CaAg2Ga (R-3m)

The starting structure is a calculated one from the Alexandria database (agm001949582).

We optimised the atoms and lattice with plane-wave r2SCAN in our DFT code, keeping the symmetry. For comparison we relaxed it with the hybrid HSE06 (our DFT code).

Computing times, on virtual CPUs of a shared AMD EPYC server
Method | k-points | One run
r2SCAN (our DFT code) | 10×10×10 | 46 s on 1 CPU
r2SCAN (VASP) | 10×10×10 | not given
r2SCAN-L (VASP) | 10×10×10 | not given
r2SCAN+SOC (our DFT code) | 10×10×10 | 86 s on 1 CPU
HSE06 (our DFT code) | 8×8×8 | 48 s on 4 CPUs
One run is the wall time to compute the 4-atom cell from scratch, at fixed geometry with those k-points, plus any analysis of its bands, orbitals and charges, which differs between methods.

The plasma energy is the unscreened one, from the bands' slopes on the Fermi surface, which was sampled on a fine grid of its own, and not on the k-mesh. It is not the plasmon's energy, which is shifted by transitions between bands. Among metals that have been measured, Drude fits to optical data mostly come within 10% of such values for simple and noble metals. They are up to about 40% lower for transition metals and their compounds, and lower still for strongly correlated ones. The mean over directions is a root mean square. The product ρλ of resistivity and mean free path follows from the Fermi surface alone, which was sampled on a fine grid of its own, and not on the k-mesh. It assumes one mean free path λ for all electrons, and gives neither ρ nor λ by itself. The smaller it is, the less resistivity a thin film's or wire's surfaces add. As a guide to real films it is rough: among metals that have been measured, fits to resistivity against thickness match it for some, and are larger for most, at times tenfold. The mean over directions is a harmonic one. HSE06 tends to make a metal's bands too wide and its moments too large, so a GGA is often nearer to measurement.

The crystal is trigonal (R-3m). Its primitive cell in JSON:
{"lattice_angstrom": [[2.2777, 1.315, 4.8528], [-2.2777, 1.315, 4.8528], [0.0, -2.6301, 4.8528]], "species": ["Ca", "Ga", "Ag", "Ag"], "fractional": [[0.0, 0.0, 0.0], [0.5, 0.5, 0.5], [0.2075, 0.2075, 0.2075], [0.7925, 0.7925, 0.7925]]}

Property | r2SCAN | HSE06
Formation energy (eV/atom) | −0.246 | −0.245
Volume per atom (Å³) | 21.80 | 22.45
Drude plasma energy (mean over directions), in eV | 6.11 | n/a
Resistivity times mean free path, ρλ (mean over directions), in 10⁻¹⁶ Ω m² | 12.6 | n/a

It has no band gap in r2SCAN. It has none in HSE06 either. LDA in the program VASP disagrees on the volume per atom, giving 19.88 Å³.

At 0 K, PBEsol in our DFT code finds an imaginary vibration in a supercell of 256 atoms, which may only come from too few k-points, though local-orbital vdW-DF-cx in the program SIESTA finds no imaginary vibration at the zone centre.